HfZrGeSiO8 (P-1)

This crystal was modelled from Sn2GeSiO8 (C2/m; itself made from SiO2 by substitution) by replacing Sn by Hf, then replacing 50% of the Hf by Pb in an ordered pattern, then replacing Pb by Zr.

How was it computed?
We optimised the atoms and lattice with plane-wave r2SCAN in VASP, keeping the symmetry. We then ran the hybrid HSE06@PBE (GPAW) on the result. For comparison we relaxed it with LDA (VASP).

Computing times, on virtual CPUs of a shared server
Method | k-points | One run
r2SCAN (VASP) | 6×6×6 | not given
LDA (VASP) | 6×6×6 | not given
HSE06@PBE (GPAW) | 3×3×4 | 4.4 min on 4 CPUs
One run is the wall time to compute the 12-atom cell from scratch, at fixed geometry with those k-points, plus any analysis of its bands, orbitals and charges, which differs between methods.

Where are the atoms?
The crystal is triclinic (P-1). Its primitive cell in POSCAR format:
HfZrGeSiO8
1.0
4.5908 -3.0106 -0.0566
4.5885 3.0069 -0.0542
-0.0555 0.0018 4.6048
O Si Ge Zr Hf
8 1 1 1 1
Direct
0.6427 0.6374 0.2937
0.3269 0.8547 0.8234
0.8607 0.8551 0.7233
0.6731 0.1453 0.1766
0.1393 0.1449 0.2767
0.8541 0.3271 0.8173
0.3573 0.3626 0.7063
0.1459 0.6729 0.1827
0 0 0
0.5 0.5 0
0.5 0 0.5
0 0.5 0.5

What does the calculation predict?
Method | Band gap (eV) | Formation energy (eV/atom) | Volume per atom (Å³) | Harmonic-mean electron mass (m_e)
r2SCAN | 2.05 | −2.963 | 10.60 | 0.454
HSE06@PBE | 3.32 | n/a | n/a | n/a
LDA | 1.44 | −3.121 | 10.39 | 0.439

In r2SCAN the gap is direct; the valence edge is mainly O p; the conduction edge is mainly Zr d, Hf d and Ge s.

What is known of its stability?
At 0 K, the machine-learned potential PET-MAD-S 1.6 finds no imaginary vibration at the zone centre.